Fe4MnC2As (I4/mcm)

The starting structure is that of MnFe4B2P (I4/mcm), with P replaced by As, and B replaced by C.

Method
VASP relaxed the atoms and the lattice in PBE, with PBE PAW potentials (C, Mn_pv, Fe_pv, As), a 520 eV cutoff, Gaussian smearing of 0.1 eV and 7×7×7 k-points along the computed cell's own vectors. The spins are collinear and spin–orbit coupling is left out, so no moment has an orbital part. An atom's moment is the part within a sphere round it, so the atoms' moments needn't add up to the cell's. In a test, such moments on V to Ni lay typically 0.2 to 0.4 μB from measured ordered moments. In a test, a search of spin orders like the one below ended with antiparallel spins for three in four known antiferromagnets, and with parallel ones for seven in eight ferromagnets.

Computing times, on virtual CPUs of a shared Intel Xeon server
Method | k-points | Work | Runs | Total CPU time
PBE (VASP) | 7×7×7 | 1 cell of 16 atoms, relaxed | 5 | 5.1 h
A total includes any relaxation, mostly from another method's geometry, and further runs for band edges, spin states, other properties or references, whose cells and meshes can differ.

A machine-learned potential finds that the relaxed structure, once disturbed, distorts and gains about 98 meV per atom or more. The PBE formation energy is against the pure elements, each relaxed by the same method, and has no fitted corrections. In a test on known compounds, such values lay typically 0.05 eV per atom from measured enthalpies, and over 0.18 in one case of ten.

Structure
The crystal is tetragonal (I4/mcm). Its 16-atom cell in JSON:
{"lattice_angstrom": [[-2.7902, 2.7902, 5.076], [2.7902, -2.7902, 5.076], [2.7902, 2.7902, -5.076]], "species": ["C", "C", "C", "C", "Mn", "Mn", "Fe", "Fe", "Fe", "Fe", "Fe", "Fe", "Fe", "Fe", "As", "As"], "fractional": [[0.85, 0.35, 0.2], [0.15, 0.65, 0.8], [0.35, 0.15, 0.5], [0.65, 0.85, 0.5], [0.5, 0.5, 0.0], [0.0, 0.0, 0.0], [0.526, 0.026, 0.8086], [0.2174, 0.7174, 0.1914], [0.026, 0.2174, 0.5], [0.7174, 0.526, 0.5], [0.474, 0.974, 0.1914], [0.7826, 0.2826, 0.8086], [0.974, 0.7826, 0.5], [0.2826, 0.474, 0.5], [0.25, 0.25, 0.0], [0.75, 0.75, 0.0]]}

Spin moments in μB, in the same order of atoms:
PBE: −0.10 −0.10 −0.10 −0.10 1.85 1.85 1.53 1.53 1.53 1.53 1.53 1.53 1.53 1.53 −0.05 −0.05

Results
Property | Method and value
Net spin moment of the 16-atom cell | PBE gives 15.20 μB
Formation energy | PBE gives 0.206 eV/atom
Volume | PBE gives 9.88 Å³ per atom

In PBE the state given has parallel spins, and no gap or one of under 0.1 eV. Its spins started with sizes of 4 μB on Mn and 3 μB on Fe. The crystal was first relaxed from a start with parallel spins, and two other patterns of signs were then tried at that geometry. The first state is the one given. The nearest other had antiparallel spins that don't cancel, with a net moment of 12.17 μB for this cell, and lay 15 meV per atom of Fe or Mn above it. An order that wasn't tried may lie lower. The relaxation kept the symmetry of the atoms and their starting spins. Any distortions of under 0.02 Å were then averaged out.

As the formation energy is positive, the crystal is unstable against its elements in this method.